Ga2B2N2SbAs (Cm)

This crystal was derived from GaBNSb (P3m1; itself made from GaN by substitution) by replacing 50% of the Sb by As in an ordered pattern.

We optimised the atoms and lattice with plane-wave r2SCAN in our DFT code, keeping the symmetry. We then ran RPA@r2SCAN (VASP) on the result. For comparison we relaxed it with PBEsol (our DFT code).

Computing times, on virtual CPUs of a shared AMD EPYC server
Method | k-points | One run
r2SCAN (our DFT code) | 10×10×10 | 3.7 min on 1 CPU
PBEsol (our DFT code) | 10×10×10 | 2 min on 1 CPU
r2SCAN+D4 (VASP) | 10×10×10 | not given
HSE06 (our DFT code) | 10×10×10 | 2.1 min on 12 CPUs
HISS (our DFT code) | 10×10×10 | 3.3 min on 12 CPUs
RPA@r2SCAN (VASP) | n/a | not given
One run is the wall time to compute the 8-atom cell from scratch, at fixed geometry with those k-points, plus any analysis of its bands, orbitals and charges, which differs between methods. The RPA's time for a cell covers about twenty starts of its program, on the primitive cell and several k-meshes, which count as one run.

The RPA's numerical error is about 5 meV per atom in a crystal with a clear gap and 15 in one without, or at times three times that, so it doesn't resolve smaller differences. The density of states is a broadened average over interpolated bands, and can be 20% or more from the value at the Fermi level itself.

The crystal is monoclinic (Cm). Its primitive cell in JSON:
{"lattice_angstrom": [[-3.3555, 0.0, 0.0], [0.0, 5.8475, 0.0064], [1.6777, -2.9299, -5.6648]], "species": ["B", "B", "N", "N", "Ga", "Ga", "As", "Sb"], "fractional": [[0.9736, 0.6308, 0.9472], [0.4658, 0.1439, 0.9316], [0.3271, 0.9942, 0.6542], [0.8346, 0.5012, 0.6693], [0.7699, 0.7676, 0.5397], [0.2804, 0.2828, 0.5607], [0.5449, 0.5403, 0.0899], [0.0537, 0.0558, 0.1075]]}

At 0 K, r2SCAN finds no imaginary vibration at the zone centre. Its r2SCAN energy of mixing from GaBNSb and GaBNAs in the P3m1 structure is +23 meV/atom. In RPA@r2SCAN (VASP), at the r2SCAN geometry, this crystal's energy of mixing from GaBNSb and GaBNAs in the P3m1 structure is 21.2 meV/atom.

Property | r2SCAN | PBEsol | RPA@r2SCAN
Formation energy (eV/atom) | −0.106 | −0.085 | −0.117
Volume per atom (Å³) | 13.89 | 13.78 | n/a
Bulk modulus (GPa) | n/a | 125 | n/a
Density of states within 0.4 eV of E_F (states/eV per atom) | 0.07 | 0.09 | n/a

It has no band gap in r2SCAN. It has none in HSE06 or HISS either.